Relaxed structures: SrTl2SnCl6

In SrTl2SnCl6, one Tl atom in 8 (site 2 of 2) was replaced by Cd, In or Pb. All runs used one cell of 40 atoms, in which the atoms and the lattice relaxed.

SrTl2SnCl6 (R3), relaxed in PBEsol:
{"group": "R3", "cell": {"a": 7.676, "c": 18.951}, "sites": [["Cl", "9b", 0.0754, 0.3598, 0.787], ["Cl", "9b", 0.0837, 0.7229, 0.29], ["Sn", "3a", 0, 0, 0.7163], ["Sr", "3a", 0, 0, 0.2181], ["Tl", "3a", 0, 0, 0.0008], ["Tl", "3a", 0, 0, 0.4992]]}

Cd substituting for Tl (site 2 of 2) in SrTl2SnCl6 (R3), 1 in 8, spin-polarized, relaxed in PBEsol:
{"group": "R3", "cell": {"a": 15.273, "c": 18.949}, "sites": [["Cd", "3a", 0, 0, 0.4931], ["Cl", "9b", 0.0345, 0.3605, 0.2127], ["Cl", "9b", 0.038, 0.6772, 0.7122], ["Cl", "9b", 0.0428, 0.8558, 0.2126], ["Cl", "9b", 0.0436, 0.182, 0.7135], ["Cl", "9b", 0.1346, 0.4546, 0.7086], ["Cl", "9b", 0.1487, 0.0219, 0.3731], ["Cl", "9b", 0.1535, 0.1291, 0.8821], ["Cl", "9b", 0.1626, 0.6802, 0.2115], ["Sn", "3a", 0, 0, 0.2806], ["Sn", "9b", 0.0029, 0.5023, 0.2844], ["Sr", "3a", 0, 0, 0.784], ["Sr", "9b", 0.168, 0.3406, 0.1153], ["Tl", "3a", 0, 0, 0.0014], ["Tl", "9b", 0.1655, 0.8313, 0.8355], ["Tl", "9b", 0.169, 0.8305, 0.3316]]}

In substituting for Tl (site 2 of 2) in SrTl2SnCl6 (R3), 1 in 8, relaxed in PBEsol:
{"group": "R3", "cell": {"a": 15.353, "c": 18.924}, "sites": [["Cl", "9b", 0.0369, 0.3568, 0.2133], ["Cl", "9b", 0.038, 0.8584, 0.2132], ["Cl", "9b", 0.042, 0.6798, 0.7095], ["Cl", "9b", 0.0423, 0.1811, 0.7102], ["Cl", "9b", 0.1387, 0.4581, 0.7098], ["Cl", "9b", 0.1423, 0.6799, 0.2125], ["Cl", "9b", 0.1513, 0.0264, 0.3786], ["Cl", "9b", 0.1533, 0.1287, 0.8794], ["In", "3a", 0, 0, 0.4992], ["Sn", "3a", 0, 0, 0.2839], ["Sn", "9b", 0.1667, 0.3334, 0.6166], ["Sr", "3a", 0, 0, 0.7813], ["Sr", "9b", 0, 0.4996, 0.7819], ["Tl", "3a", 0, 0, 0.9991], ["Tl", "9b", 0.0001, 0.5006, 0.5008], ["Tl", "9b", 0.1667, 0.8325, 0.3324]]}

Pb substituting for Tl (site 2 of 2) in SrTl2SnCl6 (R3), 1 in 8, spin-polarized, relaxed in PBEsol:
{"group": "R3", "cell": {"a": 15.562, "c": 17.964}, "sites": [["Cl", "9b", 0.0364, 0.8427, 0.2262], ["Cl", "9b", 0.0407, 0.3566, 0.2193], ["Cl", "9b", 0.0452, 0.6842, 0.7131], ["Cl", "9b", 0.0466, 0.1842, 0.7141], ["Cl", "9b", 0.1391, 0.4546, 0.7117], ["Cl", "9b", 0.1517, 0.1262, 0.8828], ["Cl", "9b", 0.1613, 0.6671, 0.1921], ["Cl", "9b", 0.1762, 0.0258, 0.364], ["Pb", "3a", 0, 0, 0.4443], ["Sn", "3a", 0, 0, 0.2591], ["Sn", "9b", 0.0031, 0.4998, 0.2817], ["Sr", "3a", 0, 0, 0.7812], ["Sr", "9b", 0.0012, 0.5019, 0.7834], ["Tl", "3a", 0, 0, 0.0095], ["Tl", "9b", 0.0033, 0.5001, 0.5125], ["Tl", "9b", 0.1694, 0.8288, 0.3472]]}
